Relaxed structures: CdZnTe2

Biaxial strain was applied to CdZnTe2 in the (0001) plane. Positive strain is tensile. The atoms and the rest of the lattice relaxed, so that the only stress is the imposed one.

CdZnTe2 (P3m1), -0.75% biaxial strain in the (0001) plane, relaxed in PBE (VASP):
{"group": "P3m1", "cell": {"a": 4.475, "c": 7.492}, "sites": [["Cd", "1c", "2/3", "1/3", 0.9936], ["Te", "1a", 0, 0, 0.143], ["Te", "1c", "2/3", "1/3", 0.6129], ["Zn", "1a", 0, 0, 0.5005]]}

CdZnTe2 (P3m1), +0.75% biaxial strain in the (0001) plane, relaxed in PBE (VASP):
{"group": "P3m1", "cell": {"a": 4.543, "c": 7.425}, "sites": [["Cd", "1c", "2/3", "1/3", 0.9965], ["Te", "1a", 0, 0, 0.1404], ["Te", "1c", "2/3", "1/3", 0.6114], ["Zn", "1a", 0, 0, 0.5017]]}

CdZnTe2 (P3m1), +1.5% biaxial strain in the (0001) plane, relaxed in PBE (VASP):
{"group": "P3m1", "cell": {"a": 4.576, "c": 7.393}, "sites": [["Cd", "1c", "2/3", "1/3", 0.9978], ["Te", "1a", 0, 0, 0.1392], ["Te", "1c", "2/3", "1/3", 0.6107], ["Zn", "1a", 0, 0, 0.5022]]}

CdZnTe2 (P3m1), +1.5% biaxial strain in the (0001) plane, other dimensions held, relaxed in PBE (VASP):
{"group": "P3m1", "cell": {"a": 4.576, "c": 7.459}, "sites": [["Cd", "1c", "2/3", "1/3", 0.9972], ["Te", "1a", 0, 0, 0.1399], ["Te", "1c", "2/3", "1/3", 0.6115], ["Zn", "1a", 0, 0, 0.5014]]}
